Computed properties of SnGe7Si4 (P3m1)

The starting structure is that of Ge (P6_3/mmc), with 1/3 of the Ge replaced by Si and 1/12 of the Ge replaced by Sn in one ordered arrangement.

The geometry is from PBEsol (GPAW, 550 eV cutoff) under symmetry constraints. Single-point runs followed with the hybrid HSE06 (VASP). Values from the machine-learned potential PET-MAD-S 1.6 and BLYP (VASP) follow a separate relaxation.

Computing times, on virtual CPUs of a shared server
Method | k-points | One run
PBEsol (GPAW) | 8×8×2 | 3 min on 2 CPUs
BLYP (VASP) | 8×8×2 | not given
r2SCAN+rVV10 (VASP) | 8×8×2 | not given
HSE06 (VASP) | 5×5×1 | not given
PET-MAD-S 1.6 | n/a | under 1 s on 1 CPU
One run is the wall time to compute the 12-atom cell from scratch, at fixed geometry with those k-points, plus any analysis of its bands, orbitals and charges, which differs between methods.

data_SnGe7Si4
_symmetry_space_group_name_H-M 'P3m1'
_symmetry_Int_Tables_number 156
_cell_length_a 3.994
_cell_length_b 3.994
_cell_length_c 19.803
_cell_angle_alpha 90
_cell_angle_beta 90
_cell_angle_gamma 120
loop_
_atom_site_label
_atom_site_fract_x
_atom_site_fract_y
_atom_site_fract_z
Si1 0.3333 0.6667 0.8146
Si2 0.6667 0.3333 0.5285
Si3 0.3333 0.6667 0.3465
Si4 0.6667 0.3333 0.1847
Ge1 0.6667 0.3333 0.9788
Ge2 0.6667 0.3333 0.8537
Ge3 0.3333 0.6667 0.6926
Ge4 0.6667 0.3333 0.6499
Ge5 0.6667 0.3333 0.3071
Ge6 0.3333 0.6667 0.1456
Ge7 0.3333 0.6667 0.0206
Sn1 0.3333 0.6667 0.4773

Property | PBEsol | HSE06 | PET-MAD-S 1.6 | BLYP
Band gap (eV) | 0.00 | 0.16 | n/a | 0.00
Formation energy (eV/atom) | 0.067 | n/a | 0.066 | 0.091
Volume per atom (Å³) | 22.79 | n/a | 22.87 | 25.16
Bulk modulus (GPa) | n/a | n/a | 68 | n/a

It has no band gap in PBEsol.

At 0 K, PET-MAD-S 1.6 finds no imaginary vibration in a supercell of 48 atoms. In PBEsol it is unstable against its elements.